Relaxed structures: VRu4Ge3

In VRu4Ge3, every V atom was replaced by Nb, Mo or Ta. Each began in the structure of VRu4Ge3, and the atoms and the lattice relaxed within its symmetry.

VRu4Ge3 (I4/mmm), spin-polarized, relaxed in r2SCAN (VASP):
{"group": "I4/mmm", "cell": {"a": 4.242, "c": 12.056}, "sites": [["Ge", "2b", 0, 0, 0.5], ["Ge", "4e", 0, 0, 0.2464], ["Ru", "8g", 0, 0.5, 0.1257], ["V", "2a", 0, 0, 0]]}

VRu4Ge3 (I4/mmm), spin-polarized, relaxed in GAM (VASP):
{"group": "I4/mmm", "cell": {"a": 4.238, "c": 12.035}, "sites": [["Ge", "2b", 0, 0, 0.5], ["Ge", "4e", 0, 0, 0.248], ["Ru", "8g", 0, 0.5, 0.126], ["V", "2a", 0, 0, 0]]}

NbRu4Ge3 (I4/mmm), relaxed in PBEsol (Quantum ESPRESSO):
{"group": "I4/mmm", "cell": {"a": 4.278, "c": 12.254}, "sites": [["Ge", "2b", 0, 0, 0.5], ["Ge", "4e", 0, 0, 0.2498], ["Nb", "2a", 0, 0, 0], ["Ru", "8g", 0, 0.5, 0.1272]]}

NbRu4Ge3 (I4/mmm), relaxed in GAM (VASP):
{"group": "I4/mmm", "cell": {"a": 4.295, "c": 12.285}, "sites": [["Ge", "2b", 0, 0, 0.5], ["Ge", "4e", 0, 0, 0.249], ["Nb", "2a", 0, 0, 0], ["Ru", "8g", 0, 0.5, 0.1281]]}

MoRu4Ge3 (I4/mmm), spin-polarized, relaxed in PBEsol (Quantum ESPRESSO):
{"group": "I4/mmm", "cell": {"a": 4.221, "c": 12.412}, "sites": [["Ge", "2b", 0, 0, 0.5], ["Ge", "4e", 0, 0, 0.2496], ["Mo", "2a", 0, 0, 0], ["Ru", "8g", 0, 0.5, 0.1275]]}

MoRu4Ge3 (I4/mmm), spin-polarized, relaxed in GAM (VASP):
{"group": "I4/mmm", "cell": {"a": 4.247, "c": 12.404}, "sites": [["Ge", "2b", 0, 0, 0.5], ["Ge", "4e", 0, 0, 0.2487], ["Mo", "2a", 0, 0, 0], ["Ru", "8g", 0, 0.5, 0.1291]]}

TaRu4Ge3 (I4/mmm), relaxed in PBEsol (Quantum ESPRESSO):
{"group": "I4/mmm", "cell": {"a": 4.293, "c": 12.199}, "sites": [["Ge", "2b", 0, 0, 0.5], ["Ge", "4e", 0, 0, 0.2507], ["Ru", "8g", 0, 0.5, 0.1266], ["Ta", "2a", 0, 0, 0]]}

TaRu4Ge3 (I4/mmm), relaxed in GAM (VASP):
{"group": "I4/mmm", "cell": {"a": 4.307, "c": 12.235}, "sites": [["Ge", "2b", 0, 0, 0.5], ["Ge", "4e", 0, 0, 0.2494], ["Ru", "8g", 0, 0.5, 0.1274], ["Ta", "2a", 0, 0, 0]]}
